Relaxed structures: Pb4Sn2STe5

In Pb4Sn2STe5, one Te atom in 20 (site 3 of 5) was replaced by I or Bi. All runs used one cell of 48 atoms, in which the atoms and the lattice relaxed.

Pb4Sn2STe5 (P3m1), relaxed in r2SCAN:
{"group": "P3m1", "cell": {"a": 4.511, "c": 22.425}, "sites": [["Pb", "1a", 0, 0, 0.2681], ["Pb", "1a", 0, 0, 0.7522], ["Pb", "1b", "1/3", "2/3", 0.5773], ["Pb", "1c", "2/3", "1/3", 0.9271], ["S", "1b", "1/3", "2/3", 0.3284], ["Sn", "1b", "1/3", "2/3", 0.0965], ["Sn", "1c", "2/3", "1/3", 0.4053], ["Te", "1a", 0, 0, 0.0063], ["Te", "1a", 0, 0, 0.4804], ["Te", "1b", "1/3", "2/3", 0.8311], ["Te", "1c", "2/3", "1/3", 0.1709], ["Te", "1c", "2/3", "1/3", 0.6563]]}

Pb4Sn2STe5 (P3m1), relaxed in PBEsol:
{"group": "P3m1", "cell": {"a": 4.454, "c": 21.843}, "sites": [["Pb", "1a", 0, 0, 0.9234], ["Pb", "1b", "1/3", "2/3", 0.2654], ["Pb", "1b", "1/3", "2/3", 0.748], ["Pb", "1c", "2/3", "1/3", 0.5726], ["S", "1c", "2/3", "1/3", 0.334], ["Sn", "1a", 0, 0, 0.4009], ["Sn", "1c", "2/3", "1/3", 0.0941], ["Te", "1a", 0, 0, 0.1752], ["Te", "1a", 0, 0, 0.6591], ["Te", "1b", "1/3", "2/3", 0.01], ["Te", "1b", "1/3", "2/3", 0.4829], ["Te", "1c", "2/3", "1/3", 0.8344]]}

I substituting for Te (site 3 of 5) in Pb4Sn2STe5 (P3m1), 1 in 20, relaxed in r2SCAN:
{"group": "P3m1", "cell": {"a": 9.076, "c": 22.273}, "sites": [["I", "1a", 0, 0, 0.3438], ["Pb", "1a", 0, 0, 0.073], ["Pb", "1b", "1/3", "2/3", 0.424], ["Pb", "1c", "2/3", "1/3", 0.2489], ["Pb", "1c", "2/3", "1/3", 0.7304], ["Pb", "3d", 0.1593, 0.3185, 0.736], ["Pb", "3d", 0.1701, 0.3402, 0.2461], ["Pb", "3d", 0.3578, 0.1789, 0.4296], ["Pb", "3d", 0.5004, 0.0008, 0.0724], ["S", "1b", "1/3", "2/3", 0.6632], ["S", "3d", 0.3124, 0.1562, 0.671], ["Sn", "1a", 0, 0, 0.6007], ["Sn", "1b", "1/3", "2/3", 0.9032], ["Sn", "3d", 0.0266, 0.5133, 0.5971], ["Sn", "3d", 0.3394, 0.1697, 0.9046], ["Te", "1a", 0, 0, 0.8286], ["Te", "1b", "1/3", "2/3", 0.1665], ["Te", "1c", "2/3", "1/3", 0.5196], ["Te", "1c", "2/3", "1/3", 0.9922], ["Te", "3d", 0.1673, 0.3346, 0.9913], ["Te", "3d", 0.1686, 0.3371, 0.5178], ["Te", "3d", 0.3333, 0.1667, 0.1668], ["Te", "3d", 0.5006, 0.0012, 0.3423], ["Te", "3d", 0.5034, 0.0069, 0.827]]}

I substituting for Te (site 3 of 5) in Pb4Sn2STe5 (P3m1), 1 in 20, relaxed in PBEsol:
{"group": "P3m1", "cell": {"a": 8.921, "c": 21.898}, "sites": [["I", "1a", 0, 0, 0.3415], ["Pb", "1a", 0, 0, 0.0772], ["Pb", "1b", "1/3", "2/3", 0.4269], ["Pb", "1c", "2/3", "1/3", 0.2528], ["Pb", "1c", "2/3", "1/3", 0.7345], ["Pb", "3d", 0.1649, 0.3299, 0.7357], ["Pb", "3d", 0.1722, 0.3443, 0.2482], ["Pb", "3d", 0.348, 0.174, 0.4322], ["Pb", "3d", 0.5026, 0.0052, 0.0741], ["S", "1b", "1/3", "2/3", 0.6656], ["S", "3d", 0.3333, 0.1667, 0.6658], ["Sn", "1a", 0, 0, 0.5992], ["Sn", "1b", "1/3", "2/3", 0.9063], ["Sn", "3d", 0.0082, 0.5041, 0.6017], ["Sn", "3d", 0.3326, 0.1663, 0.9054], ["Te", "1a", 0, 0, 0.8244], ["Te", "1b", "1/3", "2/3", 0.1632], ["Te", "1c", "2/3", "1/3", 0.5199], ["Te", "1c", "2/3", "1/3", 0.9882], ["Te", "3d", 0.0001, 0.5001, 0.3407], ["Te", "3d", 0.0002, 0.5001, 0.8245], ["Te", "3d", 0.1663, 0.3326, 0.9895], ["Te", "3d", 0.1669, 0.3338, 0.5172], ["Te", "3d", 0.3344, 0.1672, 0.1651]]}

Bi substituting for Te (site 3 of 5) in Pb4Sn2STe5 (P3m1), 1 in 20, relaxed in r2SCAN:
{"group": "P3m1", "cell": {"a": 9.019, "c": 22.169}, "sites": [["Bi", "1a", 0, 0, 0.3399], ["Pb", "1a", 0, 0, 0.075], ["Pb", "1b", "1/3", "2/3", 0.4272], ["Pb", "1c", "2/3", "1/3", 0.2504], ["Pb", "1c", "2/3", "1/3", 0.7334], ["Pb", "3d", 0.0023, 0.5012, 0.0765], ["Pb", "3d", 0.1647, 0.3293, 0.2515], ["Pb", "3d", 0.1671, 0.3341, 0.734], ["Pb", "3d", 0.3281, 0.164, 0.4224], ["S", "1b", "1/3", "2/3", 0.6692], ["S", "3d", 0.3205, 0.1603, 0.6692], ["Sn", "1a", 0, 0, 0.6007], ["Sn", "1b", "1/3", "2/3", 0.9052], ["Sn", "3d", 0.0012, 0.5006, 0.5949], ["Sn", "3d", 0.3342, 0.1671, 0.9058], ["Te", "1a", 0, 0, 0.828], ["Te", "1b", "1/3", "2/3", 0.1654], ["Te", "1c", "2/3", "1/3", 0.5197], ["Te", "1c", "2/3", "1/3", 0.9922], ["Te", "3d", 0.0005, 0.5003, 0.3416], ["Te", "3d", 0.167, 0.334, 0.991], ["Te", "3d", 0.1678, 0.3356, 0.5183], ["Te", "3d", 0.3338, 0.1669, 0.1662], ["Te", "3d", 0.5021, 0.0042, 0.8265]]}

Bi substituting for Te (site 3 of 5) in Pb4Sn2STe5 (P3m1), 1 in 20, relaxed in PBEsol:
{"group": "P3m1", "cell": {"a": 8.893, "c": 21.808}, "sites": [["Bi", "1a", 0, 0, 0.3401], ["Pb", "1a", 0, 0, 0.077], ["Pb", "1b", "1/3", "2/3", 0.4287], ["Pb", "1c", "2/3", "1/3", 0.2526], ["Pb", "1c", "2/3", "1/3", 0.7347], ["Pb", "3d", 0.0025, 0.5012, 0.0782], ["Pb", "3d", 0.1648, 0.3296, 0.2541], ["Pb", "3d", 0.1674, 0.3347, 0.7346], ["Pb", "3d", 0.3283, 0.1642, 0.4266], ["S", "1b", "1/3", "2/3", 0.6657], ["S", "3d", 0.3306, 0.1653, 0.6655], ["Sn", "1a", 0, 0, 0.6003], ["Sn", "1b", "1/3", "2/3", 0.906], ["Sn", "3d", 0.3337, 0.1668, 0.9067], ["Sn", "3d", 0.5014, 0.0027, 0.5987], ["Te", "1a", 0, 0, 0.8243], ["Te", "1b", "1/3", "2/3", 0.1643], ["Te", "1c", "2/3", "1/3", 0.5177], ["Te", "1c", "2/3", "1/3", 0.9896], ["Te", "3d", 0.1668, 0.3335, 0.9888], ["Te", "3d", 0.167, 0.3341, 0.5175], ["Te", "3d", 0.3336, 0.1668, 0.1646], ["Te", "3d", 0.5, 0, 0.3406], ["Te", "3d", 0.5005, 0.0009, 0.8238]]}
